Computed properties of LaRuGeN (P4/nmm)

LaRuGeN was built from LaIrGeN (P4/nmm) by replacing Ir by Ru.

Our DFT code relaxed the cell in PBEsol, with our DFT code's soft PAW datasets, plane waves to 420 eV, Gaussian smearing of 0.1 eV. A copy was also relaxed with the hybrid HSE06 (our DFT code) and the machine-learned potential PET-OMat-S.

Computing times, on virtual CPUs of a shared AMD EPYC server
Method | k-points | One run
PBEsol (our DFT code) | 9×9×4 | 25 s on 1 CPU
r2SCAN (our DFT code) | 9×9×4 | 46 s on 1 CPU
TM (VASP) | 9×9×4 | not given
HSE06 (our DFT code) | 7×7×3 | 98 s on 2 CPUs
PET-OMat-S | n/a | under 1 s on 1 CPU
PBEsol+DMFT (w2dynamics) | 10×10×4 | not given
One run is the wall time to compute the 8-atom cell from scratch, at fixed geometry with those k-points, plus any analysis of its bands, orbitals and charges, which differs between methods. DMFT's k-points and times are for primitive cells, which can have fewer atoms, and one run covers its bands and all the iterations of its loop.

The resistivity is only the part that phonons cause in a perfect, ordered crystal, by the Boltzmann equation with harmonic phonons and no thermal expansion. In tests, half of 74 compounds measured 1.1 to 2 times r2SCAN's value, or 1.2 to 2.1 times PBEsol's, in part from their defects. A quarter measured more, carbides often several times as much, and a few about a third less than was computed. The mean over directions is the inverse of the mean conductivity, and is near a polycrystal's value. HSE06 tends to make a metal's bands too wide and its moments too large, so a GGA is often nearer to measurement.

The crystal is tetragonal (P4/nmm). Its primitive cell in extended XYZ format, in Å:
8
Lattice="3.9948 0 0 0 3.9948 0 0 0 8.5293" pbc="T T T"
N 1.997 0 5.291
N 0 1.997 3.238
Ge 1.997 0 7.194
Ge 0 1.997 1.336
La 1.997 0 2.955
La 0 1.997 5.574
Ru 0 0 0
Ru 1.997 1.997 0

Formation energy (eV/atom): PBEsol gives −0.824, HSE06 gives −0.870, PET-OMat-S gives −0.804
Volume per atom (Å³): PBEsol gives 17.01, HSE06 gives 17.34, PET-OMat-S gives 17.66
Resistivity from phonons at 300 K (mean over directions), in μΩ cm: PBEsol gives 45.9
Bulk modulus (GPa): PBEsol gives 145, HSE06 gives 144, PET-OMat-S gives 131

It has no band gap in PBEsol, and the states at the Fermi level are mainly Ru d. It has none in HSE06 either. Dynamical mean-field theory (PBEsol+DMFT in w2dynamics; U = 4.8 eV and J = 0.62 eV on Ru d; a static U of 6 eV on N p; no 4f states) describes the paramagnet at 600 K. Such results depend on U and J, and some true Mott insulators stay metals. The paramagnet is a Fermi liquid. It has a mass enhancement of 1.2 and no large unscreened d moment.

At 0 K, PBEsol finds no imaginary vibration in a supercell of 144 atoms, though PET-OMat-S finds it unstable, with imaginary vibration in a supercell of 32 atoms (down to 53i cm⁻¹).